Relaxed structures: TiVGe

The crystal structure of TiVGe was changed from P4/nmm to P-62m or I4/mmm. The composition was held, and the atoms and the lattice relaxed within each structure's symmetry.

TiVGe (P4/nmm), relaxed in mBEEF (VASP):
{"group": "P4/nmm", "origin": 2, "cell": {"a": 3.538, "c": 7.039}, "sites": [["Ge", "2c", 0.25, 0.25, 0.263], ["Ti", "2c", 0.25, 0.25, 0.6358], ["V", "2a", 0.25, 0.75, 0]]}

TiVGe (P-62m), spin-polarized, relaxed in r2SCAN (our DFT code):
{"group": "P-62m", "cell": {"a": 6.863, "c": 3.369}, "sites": [["Ge", "1a", 0, 0, 0], ["Ge", "2d", "1/3", "2/3", 0.5], ["Ti", "3f", 0, 0.3969, 0], ["V", "3g", 0, 0.7357, 0.5]]}

TiVGe (P-62m), spin-polarized, relaxed in mBEEF (VASP):
{"group": "P-62m", "cell": {"a": 6.87, "c": 3.351}, "sites": [["Ge", "1a", 0, 0, 0], ["Ge", "2d", "1/3", "2/3", 0.5], ["Ti", "3f", 0, 0.3981, 0], ["V", "3g", 0, 0.7348, 0.5]]}
